Trigonal Li3SbTe3S from first principles

This crystal was built from Li3NbS4 (P-43m) by replacing 75% of the S by Te in an ordered pattern, then replacing Nb by Sb.

PBEsol: plane-wave DFT (VASP), gave the structure
G0W0@PBEsol: many-body GW (VASP), at the PBEsol geometry
r2SCAN+SOC: meta-GGA DFT (VASP), at the PBEsol geometry

Computing times, on virtual CPUs of a shared server
Method | k-points | One run
PBEsol (VASP) | 4×4×4 | 59 s on 1 CPU
r2SCAN+SOC (VASP) | 4×4×4 | 12 min on 2 CPUs
HSE06 (VASP) | 2×2×2 | 1.7 min on 1 CPU
G0W0@PBEsol (VASP) | 2×2×2 | 8.7 min on 12 CPUs
One run is the wall time to compute the 8-atom cell from scratch, at fixed geometry with those k-points, plus any analysis of its bands, orbitals and charges, which differs between methods.

The G0W0@PBEsol gap is rough, as its k-mesh is coarse. The formation energy's elemental references include the S8 molecule.

The crystal is trigonal (R3m). Its primitive cell in JSON:
{"lattice_angstrom": [[6.4359, 0.3494, -0.3494], [0.3494, 6.4359, -0.3494], [-0.3494, -0.3494, 6.4359]], "species": ["Li", "Li", "Li", "Te", "Te", "Te", "S", "Sb"], "fractional": [[0.991, 0.991, 0.4904], [0.991, 0.5096, 0.009], [0.5096, 0.991, 0.009], [0.2398, 0.2398, 0.2834], [0.2398, 0.7166, 0.7602], [0.7166, 0.2398, 0.7602], [0.8099, 0.8099, 0.1901], [0.0022, 0.0022, 0.9978]]}

Band gap (eV): PBEsol gives 0.29, G0W0@PBEsol gives 1.28, r2SCAN+SOC gives 0.58
Formation energy (eV/atom): PBEsol gives −0.510
Volume per atom (Å³): PBEsol gives 33.04
Bulk modulus (GPa): PBEsol gives 6
Shear modulus (GPa): PBEsol gives 4

The PBEsol gap is so narrow that the bands may be crossed or inverted. Local-orbital PBE in the program CP2K disagrees on the volume per atom, giving 37.09 Å³.

At 0 K, PBEsol finds no imaginary vibration at the zone centre.